Relaxed structures: NiRu

Films of NiRu with (101) faces were cut to different thicknesses. Each has the bulk's composition, and bare surfaces. The in-plane lattice was held at the bulk's, and all atoms relaxed.

The (101) surface of NiRu (P4/mmm), 12.7 Å film, relaxed in PBE (VASP):
12
Lattice="4.4999 0 0 0 2.5953 0 0 0 23.6037" pbc="T T F"
Ni 0.707 1.298 6.532
Ru 2.964 0 6.558
Ru 1.513 0 8.568
Ni 3.772 1.298 8.657
Ni 2.233 1.298 10.722
Ru 4.498 0 10.755
Ru 3.018 0 12.848
Ni 0.784 1.298 12.882
Ni 3.745 1.298 14.946
Ru 1.504 0 15.036
Ru 0.052 0 17.045
Ni 2.31 1.298 17.071

The (101) surface of NiRu (P4/mmm), 17.0 Å film, relaxed in PBE (VASP):
16
Lattice="4.4999 0 0 0 2.5953 0 0 0 27.8452" pbc="T T F"
Ni 0.703 1.298 6.533
Ru 2.956 0 6.557
Ru 1.52 0 8.571
Ni 3.77 1.298 8.654
Ru 4.492 0 10.75
Ni 2.235 1.298 10.725
Ru 2.992 0 12.867
Ni 0.747 1.298 12.865
Ru 1.529 0 14.978
Ni 3.774 1.298 14.98
Ru 0.029 0 17.095
Ni 2.286 1.298 17.12
Ni 0.752 1.298 19.191
Ru 3.001 0 19.274
Ru 1.566 0 21.288
Ni 3.819 1.298 21.312
